Relaxed structures: KSe

In KSe, one K atom in 18 (site 1 of 2) was replaced by Ca, Rb or Cs. All runs used one cell of 36 atoms, in which the atoms and the lattice relaxed.

Ca substituting for K (site 1 of 2) in KSe (P-62m), 1 in 18, relaxed in r2SCAN:
36
Lattice="4.4154 7.6984 5.9605 -8.8419 0 5.9688 4.4154 -7.6984 5.9605" pbc="T T T"
Se 0.206 0 1.554
K -2.943 0 2.854
K 1.482 -2.676 3.052
K 1.482 2.676 3.052
Se 0.037 0 4.235
Ca -6.116 0 5.948
K 3.06 -5.261 5.963
K -1.454 -2.36 5.953
K 2.793 0 5.957
K -1.454 2.36 5.953
K 3.06 5.261 5.963
Se 0.005 -5.061 7.208
Se 4.452 -2.556 7.166
Se -4.601 -2.293 7.155
Se -4.601 2.293 7.155
Se 4.452 2.556 7.166
Se 0.005 5.061 7.208
Se -0.01 0 7.681
K -2.966 -4.999 8.88
K 1.532 -2.621 8.923
K 1.532 2.621 8.923
K -2.966 4.999 8.88
K 5.852 0 8.954
K -3.01 0 9.056
Se 0.023 0 10.273
Se -0.18 -5.413 10.697
Se -4.394 -2.586 10.713
Se 4.393 -2.577 10.747
Se -4.394 2.586 10.713
Se 4.393 2.577 10.747
Se -0.18 5.413 10.697
K -1.36 -2.488 11.923
K -1.36 2.488 11.923
K 2.819 0 11.972
Se 0.038 0 13.62
Se 0.191 0 16.315

Ca substituting for K (site 1 of 2) in KSe (P-62m), 1 in 18, relaxed in PBEsol:
36
Lattice="4.4117 7.704 5.6734 -8.8503 0 5.6931 4.4117 -7.704 5.6734" pbc="T T T"
Se 0.19 0 1.445
K -2.88 0 2.753
K 1.433 -2.64 2.949
K 1.433 2.64 2.949
Se 0.02 0 4.244
K 2.892 0 5.63
K 3.048 -5.232 5.681
K -1.532 -2.428 5.682
Ca -6.117 0 5.685
K -1.532 2.428 5.682
K 3.048 5.232 5.681
Se 4.473 -2.559 6.862
Se -4.642 -2.27 6.882
Se -4.642 2.27 6.882
Se 4.473 2.559 6.862
Se 0.05 -5.006 6.974
Se 0.05 5.006 6.974
Se -0.007 0 7.127
K -3.012 -5.065 8.422
K -3.012 5.065 8.422
K 1.533 -2.507 8.476
K 5.899 0 8.503
K 1.533 2.507 8.476
K -2.933 0 8.616
Se 0.035 0 9.93
Se -0.231 -5.475 10.112
Se -4.388 -2.622 10.121
Se -4.388 2.622 10.121
Se -0.231 5.475 10.112
Se 4.369 -2.552 10.217
Se 4.369 2.552 10.217
K -1.396 -2.574 11.315
K -1.396 2.574 11.315
K 2.891 0 11.476
Se -0.008 0 12.779
Se 0.162 0 15.586

Rb substituting for K (site 1 of 2) in KSe (P-62m), 1 in 18, relaxed in r2SCAN:
36
Lattice="4.4777 7.7417 6.0566 -8.9556 0 6.0567 4.4777 -7.7417 6.0566" pbc="T T T"
Se -0.056 0 1.858
K 1.565 -2.721 3.033
K 1.565 2.721 3.033
K -3.151 0 3.054
Se -0.007 0 4.263
K 3.056 -5.305 6.057
K -1.391 -2.454 6.066
Rb -6.149 0 6.064
K 2.822 0 6.055
K -1.391 2.454 6.066
K 3.056 5.305 6.057
Se 0.002 -5.176 7.273
Se -4.44 -2.646 7.274
Se 4.476 -2.586 7.261
Se -4.44 2.646 7.274
Se 4.476 2.586 7.261
Se 0.002 5.176 7.273
Se 0.002 0 7.871
K -2.899 -5.042 9.085
K 1.581 -2.704 9.08
K -3.133 0 9.073
K 5.796 0 9.072
K 1.581 2.704 9.08
K -2.899 5.042 9.085
Se -0.002 0 10.28
Se 0.041 -5.096 10.906
Se -4.485 -2.58 10.893
Se 4.481 -2.572 10.905
Se -4.485 2.58 10.893
Se 4.481 2.572 10.905
Se 0.041 5.096 10.906
K -1.421 -2.417 12.105
K 2.813 0 12.107
K -1.421 2.417 12.105
Se -0.009 0 13.913
Se -0.059 0 16.318

Rb substituting for K (site 1 of 2) in KSe (P-62m), 1 in 18, relaxed in PBEsol:
36
Lattice="4.4603 7.7195 5.8426 -8.9241 0 5.8451 4.4603 -7.7195 5.8426" pbc="T T T"
Se -0.051 0 1.742
K 1.545 -2.685 2.925
K -3.108 0 2.945
K 1.545 2.685 2.925
Se -0.004 0 4.155
K 3.028 -5.259 5.844
K 2.841 0 5.847
K 3.028 5.259 5.844
K -1.404 -2.478 5.851
Rb -6.083 0 5.851
K -1.404 2.478 5.851
Se 4.457 -2.58 7.049
Se 4.457 2.58 7.049
Se -0.003 -5.167 7.061
Se -4.425 -2.64 7.063
Se -4.425 2.64 7.063
Se -0.003 5.167 7.061
Se -0.007 0 7.548
K -2.906 -5.052 8.769
K 1.556 -2.67 8.759
K -3.096 0 8.754
K 5.806 0 8.753
K 1.556 2.67 8.759
K -2.906 5.052 8.769
Se -0.007 0 9.964
Se 0.037 -5.08 10.477
Se -4.475 -2.564 10.466
Se 4.464 -2.566 10.475
Se -4.475 2.564 10.466
Se 4.464 2.566 10.475
Se 0.037 5.08 10.477
K -1.435 -2.439 11.68
K 2.834 0 11.676
K -1.435 2.439 11.68
Se -0.007 0 13.382
Se -0.056 0 15.795

Cs substituting for K (site 1 of 2) in KSe (P-62m), 1 in 18, relaxed in r2SCAN:
36
Lattice="4.5042 7.7698 6.0552 -9.0118 0 6.0579 4.5042 -7.7698 6.0552" pbc="T T T"
Se -0.134 0 1.9
K 1.563 -2.735 3.037
K 1.563 2.735 3.037
K -3.186 0 3.088
Se -0.012 0 4.302
K 2.843 0 6.05
K 3.054 -5.322 6.055
K -1.377 -2.485 6.076
Cs -6.188 0 6.081
K -1.377 2.485 6.076
K 3.054 5.322 6.055
Se 4.498 -2.603 7.245
Se 4.498 2.603 7.245
Se 0.002 -5.213 7.278
Se -4.416 -2.742 7.28
Se -4.416 2.742 7.28
Se 0.002 5.213 7.278
Se 0.001 0 7.859
K -2.908 -5.089 9.093
K 1.601 -2.695 9.073
K -3.138 0 9.057
K 5.805 0 9.052
K 1.601 2.695 9.073
K -2.908 5.089 9.093
Se -0.006 0 10.27
Se 0.092 -5.034 10.91
Se -4.523 -2.587 10.877
Se 4.508 -2.571 10.906
Se -4.523 2.587 10.877
Se 4.508 2.571 10.906
Se 0.092 5.034 10.91
K -1.446 -2.403 12.093
K 2.822 0 12.098
K -1.446 2.403 12.093
Se -0.021 0 13.889
Se -0.14 0 16.29

Cs substituting for K (site 1 of 2) in KSe (P-62m), 1 in 18, relaxed in PBEsol:
36
Lattice="4.4842 7.7479 5.8351 -8.9708 0 5.837 4.4842 -7.7479 5.8351" pbc="T T T"
Se -0.123 0 1.767
K 1.543 -2.699 2.919
K 1.543 2.699 2.919
K -3.136 0 2.97
Se 0.002 0 4.176
K 3.026 -5.272 5.833
K -1.389 -2.508 5.85
K 2.857 0 5.841
K -1.389 2.508 5.85
K 3.026 5.272 5.833
Cs -6.101 0 5.864
Se 4.479 -2.597 7.028
Se 4.479 2.597 7.028
Se -0.005 -5.208 7.059
Se -4.398 -2.737 7.06
Se -4.398 2.737 7.06
Se -0.005 5.208 7.059
Se -0.019 0 7.526
K 1.576 -2.66 8.739
K -3.103 0 8.729
K 5.818 0 8.731
K 1.576 2.66 8.739
K -2.91 -5.097 8.77
K -2.91 5.097 8.77
Se -0.009 0 9.944
Se -4.514 -2.558 10.435
Se -4.514 2.558 10.435
Se 0.085 -5.021 10.466
Se 4.49 -2.567 10.464
Se 4.49 2.567 10.464
Se 0.085 5.021 10.466
K -1.455 -2.424 11.655
K 2.844 0 11.655
K -1.455 2.424 11.655
Se -0.012 0 13.351
Se -0.118 0 15.76
